Crystal record: TlVC2 (R3m)

This crystal was modelled from AlVC2 (R3m; itself made from SiC by substitution) by replacing Al by Tl.

Method
GPAW relaxed the cell in PBEsol, with GPAW's PBE PAW data sets, plane waves to 550 eV, Gaussian smearing of 0.02 eV. That geometry also served for LAK (VASP). A copy was also relaxed with the machine-learned potential PET-MAD-S 1.6 and revPBE (VASP).

Computing times, on virtual CPUs of a shared server
Method | k-points | One run
PBEsol (GPAW) | 11×11×11 | 2.9 min on 2 CPUs
revPBE (VASP) | 11×11×11 | not given
LAK (VASP) | 11×11×11 | not given
PET-MAD-S 1.6 | n/a | under 1 s on 1 CPU
One run is the wall time to compute the 4-atom cell from scratch, at fixed geometry with those k-points, plus any analysis of its bands, orbitals and charges, which differs between methods.

Spin-orbit coupling is left out of the properties listed below, though the crystal holds Tl. The formation energy's elemental references include diamond-cubic C. In PBEsol, the valence edge lies off the points of symmetry and was only roughly located, which at times puts the hole mass 10% or more off.

Structure
{"space_group": "R3m (No. 160, hexagonal axes)", "abc_angstrom": [3.436, 3.436, 16.68], "angles": [90, 90, 120], "sites": [["C", "3a", 0, 0, 0.9812], ["C", "3a", 0, 0, 0.5167], ["Tl", "3a", 0, 0, 0.378], ["V", "3a", 0, 0, 0.8741]]}

Tl has 4 C at 2.25 to 2.31 Å; V has 4 C at 1.79 to 2.02 Å.

Properties
Band gap (eV): PBEsol gives 0.34, LAK gives 0.57, revPBE gives 0.25
Formation energy (eV/atom): PBEsol gives 0.987, PET-MAD-S 1.6 gives 0.889, revPBE gives 0.931
Volume per atom (Å³): PBEsol gives 14.22, PET-MAD-S 1.6 gives 14.58, revPBE gives 15.11
Bulk modulus (GPa): PET-MAD-S 1.6 gives 122
Harmonic-mean electron mass (m_e): PBEsol gives 0.215
Harmonic-mean hole mass (m_e): PBEsol gives 0.59

In PBEsol the gap is indirect; the conduction edge is mainly V d.

Stability
At 0 K, PET-MAD-S 1.6 finds no imaginary vibration in a supercell of 16 atoms. In PBEsol it is unstable against its elements.